Relaxed structures: Sr3AsBi

Hydrostatic pressure was applied to Sr3AsBi. The atoms and the lattice relaxed at each pressure.

Sr3AsBi (Pm-3m), unstable to distortion according to a learned potential, relaxed in r2SCAN (our DFT code):
{"group": "Pm-3m", "cell": {"a": 5.852}, "sites": [["As", "1b", 0.5, 0.5, 0.5], ["Bi", "1a", 0, 0, 0], ["Sr", "3c", 0, 0.5, 0.5]]}

Sr3AsBi (Pm-3m), unstable to distortion according to a learned potential, relaxed in PBE (GPAW):
{"group": "Pm-3m", "cell": {"a": 5.882}, "sites": [["As", "1b", 0.5, 0.5, 0.5], ["Bi", "1a", 0, 0, 0], ["Sr", "3c", 0, 0.5, 0.5]]}

Sr3AsBi (Pm-3m), at 1.5 GPa, relaxed in r2SCAN (our DFT code):
{"group": "Pm-3m", "cell": {"a": 5.766}, "sites": [["As", "1b", 0.5, 0.5, 0.5], ["Bi", "1a", 0, 0, 0], ["Sr", "3c", 0, 0.5, 0.5]]}

Sr3AsBi (Pm-3m), at 1.5 GPa, relaxed in PBEsol (VASP):
{"group": "Pm-3m", "cell": {"a": 5.713}, "sites": [["As", "1b", 0.5, 0.5, 0.5], ["Bi", "1a", 0, 0, 0], ["Sr", "3c", 0, 0.5, 0.5]]}

Sr3AsBi (Pm-3m), at 1.5 GPa, relaxed in PBE (GPAW):
{"group": "Pm-3m", "cell": {"a": 5.789}, "sites": [["As", "1b", 0.5, 0.5, 0.5], ["Bi", "1a", 0, 0, 0], ["Sr", "3c", 0, 0.5, 0.5]]}

Sr3AsBi (Pm-3m), at 1.5 GPa, relaxed in r2SCAN+SOC (our DFT code):
{"group": "Pm-3m", "cell": {"a": 5.772}, "sites": [["As", "1b", 0.5, 0.5, 0.5], ["Bi", "1a", 0, 0, 0], ["Sr", "3c", 0, 0.5, 0.5]]}

Sr3AsBi (Pm-3m), at 3 GPa, relaxed in r2SCAN (our DFT code):
{"group": "Pm-3m", "cell": {"a": 5.693}, "sites": [["As", "1b", 0.5, 0.5, 0.5], ["Bi", "1a", 0, 0, 0], ["Sr", "3c", 0, 0.5, 0.5]]}

Sr3AsBi (Pm-3m), at 3 GPa, relaxed in PBEsol (VASP):
{"group": "Pm-3m", "cell": {"a": 5.641}, "sites": [["As", "1b", 0.5, 0.5, 0.5], ["Bi", "1a", 0, 0, 0], ["Sr", "3c", 0, 0.5, 0.5]]}

Sr3AsBi (Pm-3m), at 3 GPa, relaxed in PBE (GPAW):
{"group": "Pm-3m", "cell": {"a": 5.712}, "sites": [["As", "1b", 0.5, 0.5, 0.5], ["Bi", "1a", 0, 0, 0], ["Sr", "3c", 0, 0.5, 0.5]]}

Sr3AsBi (Pm-3m), at 3 GPa, relaxed in r2SCAN+SOC (our DFT code):
{"group": "Pm-3m", "cell": {"a": 5.698}, "sites": [["As", "1b", 0.5, 0.5, 0.5], ["Bi", "1a", 0, 0, 0], ["Sr", "3c", 0, 0.5, 0.5]]}

Sr3AsBi (Pm-3m), at 4.5 GPa, relaxed in r2SCAN (our DFT code):
{"group": "Pm-3m", "cell": {"a": 5.63}, "sites": [["As", "1b", 0.5, 0.5, 0.5], ["Bi", "1a", 0, 0, 0], ["Sr", "3c", 0, 0.5, 0.5]]}

Sr3AsBi (Pm-3m), at 4.5 GPa, relaxed in PBEsol (VASP):
{"group": "Pm-3m", "cell": {"a": 5.579}, "sites": [["As", "1b", 0.5, 0.5, 0.5], ["Bi", "1a", 0, 0, 0], ["Sr", "3c", 0, 0.5, 0.5]]}

Sr3AsBi (Pm-3m), at 4.5 GPa, relaxed in PBE (GPAW):
{"group": "Pm-3m", "cell": {"a": 5.646}, "sites": [["As", "1b", 0.5, 0.5, 0.5], ["Bi", "1a", 0, 0, 0], ["Sr", "3c", 0, 0.5, 0.5]]}

Sr3AsBi (Pm-3m), at 4.5 GPa, relaxed in r2SCAN+SOC (our DFT code):
{"group": "Pm-3m", "cell": {"a": 5.632}, "sites": [["As", "1b", 0.5, 0.5, 0.5], ["Bi", "1a", 0, 0, 0], ["Sr", "3c", 0, 0.5, 0.5]]}
